Relaxed structures: YbAl2Ge2

One point defect at a time was put into YbAl2Ge2: Yb vacancy; Al-on-Yb antisite; Al interstitial. The perfect cell has 30 atoms. Its lattice was held, and the atoms relaxed.

YbAl2Ge2 (P-3m1), relaxed in r2SCAN:
{"group": "P-3m1", "cell": {"a": 4.178, "c": 6.878}, "sites": [["Al", "2d", "1/3", "2/3", 0.3662], ["Ge", "2d", "1/3", "2/3", 0.7445], ["Yb", "1a", 0, 0, 0]]}

YbAl2Ge2 (P-3m1), relaxed in PBEsol:
{"group": "P-3m1", "cell": {"a": 4.174, "c": 6.729}, "sites": [["Al", "2d", "1/3", "2/3", 0.6376], ["Ge", "2d", "1/3", "2/3", 0.2498], ["Yb", "1a", 0, 0, 0]]}

A neutral Yb vacancy in YbAl2Ge2 (P-3m1), 30-atom cell, relaxed in r2SCAN:
{"group": "P-31m", "cell": {"a": 7.236, "c": 13.756}, "sites": [["Al", "6k", 0, 0.3336, 0.1794], ["Al", "6k", 0, 0.336, 0.6864], ["Ge", "6k", 0, 0.3301, 0.8752], ["Ge", "6k", 0, 0.3315, 0.3735], ["Yb", "1b", 0, 0, 0.5], ["Yb", "2c", "1/3", "2/3", 0], ["Yb", "2d", "1/3", "2/3", 0.5]]}

A neutral Yb vacancy in YbAl2Ge2 (P-3m1), 30-atom cell, relaxed in PBEsol:
{"group": "P-31m", "cell": {"a": 7.229, "c": 13.458}, "sites": [["Al", "6k", 0, 0.3351, 0.6851], ["Al", "6k", 0, 0.3371, 0.1776], ["Ge", "6k", 0, 0.326, 0.8799], ["Ge", "6k", 0, 0.3321, 0.3758], ["Yb", "1b", 0, 0, 0.5], ["Yb", "2c", "1/3", "2/3", 0], ["Yb", "2d", "1/3", "2/3", 0.5]]}

A neutral Al-on-Yb antisite in YbAl2Ge2 (P-3m1), 30-atom cell, relaxed in r2SCAN:
{"group": "P-31m", "cell": {"a": 7.236, "c": 13.756}, "sites": [["Al", "1a", 0, 0, 0], ["Al", "6k", 0, 0.3309, 0.6862], ["Al", "6k", 0, 0.3384, 0.1807], ["Ge", "6k", 0, 0.3232, 0.8773], ["Ge", "6k", 0, 0.3351, 0.3713], ["Yb", "1b", 0, 0, 0.5], ["Yb", "2c", "1/3", "2/3", 0], ["Yb", "2d", "1/3", "2/3", 0.5]]}

A neutral Al-on-Yb antisite in YbAl2Ge2 (P-3m1), 30-atom cell, relaxed in PBEsol:
{"group": "P-31m", "cell": {"a": 7.229, "c": 13.458}, "sites": [["Al", "1a", 0, 0, 0], ["Al", "6k", 0, 0.3295, 0.6849], ["Al", "6k", 0, 0.3407, 0.1786], ["Ge", "6k", 0, 0.3208, 0.8812], ["Ge", "6k", 0, 0.336, 0.3739], ["Yb", "1b", 0, 0, 0.5], ["Yb", "2c", "1/3", "2/3", 0], ["Yb", "2d", "1/3", "2/3", 0.5]]}

A neutral Al interstitial in YbAl2Ge2 (P-3m1), 30-atom cell, relaxed in r2SCAN:
{"group": "P-31m", "cell": {"a": 7.236, "c": 13.756}, "sites": [["Al", "1a", 0, 0, 0], ["Al", "6k", 0, 0.3333, 0.4325], ["Al", "6k", 0, 0.3507, 0.9297], ["Ge", "6k", 0, 0.3243, 0.1205], ["Ge", "6k", 0, 0.3337, 0.6221], ["Yb", "2e", 0, 0, 0.2504], ["Yb", "4h", "1/3", "2/3", 0.2492]]}

A neutral Al interstitial in YbAl2Ge2 (P-3m1), 30-atom cell, relaxed in PBEsol:
{"group": "P-31m", "cell": {"a": 7.229, "c": 13.458}, "sites": [["Al", "1a", 0, 0, 0], ["Al", "6k", 0, 0.3334, 0.4307], ["Al", "6k", 0, 0.3525, 0.9276], ["Ge", "6k", 0, 0.3226, 0.1231], ["Ge", "6k", 0, 0.3339, 0.625], ["Yb", "2e", 0, 0, 0.2507], ["Yb", "4h", "1/3", "2/3", 0.2487]]}
